Relaxed structures: CsBrF6

In CsBrF6, every Cs atom was replaced by Li, Na, K or Rb. Each began in the structure of CsBrF6, and the atoms and the lattice relaxed within its symmetry.

NaBrF6 (R-3), unstable to distortion according to a learned potential, relaxed in PBEsol (VASP):
{"group": "R-3", "cell": {"a": 7.392, "c": 6.843}, "sites": [["Br", "3a", 0, 0, 0], ["F", "18f", 0.0751, 0.2297, 0.1667], ["Na", "3b", 0, 0, 0.5]]}

KBrF6 (R-3), relaxed in PBEsol (VASP):
{"group": "R-3", "cell": {"a": 7.566, "c": 7.327}, "sites": [["Br", "3a", 0, 0, 0], ["F", "18f", 0.0742, 0.2265, 0.1533], ["K", "3b", 0, 0, 0.5]]}

RbBrF6 (R-3), relaxed in PBEsol (VASP):
{"group": "R-3", "cell": {"a": 7.708, "c": 7.602}, "sites": [["Br", "3a", 0, 0, 0], ["F", "18f", 0.0694, 0.2224, 0.1468], ["Rb", "3b", 0, 0, 0.5]]}

RbBrF6 (R-3), held on the lattice of CsBrF6, relaxed in PBEsol (VASP):
{"group": "R-3", "cell": {"a": 7.919, "c": 7.98}, "sites": [["Br", "3a", 0, 0, 0], ["F", "18f", 0.0804, 0.2195, 0.1397], ["Rb", "3b", 0, 0, 0.5]]}
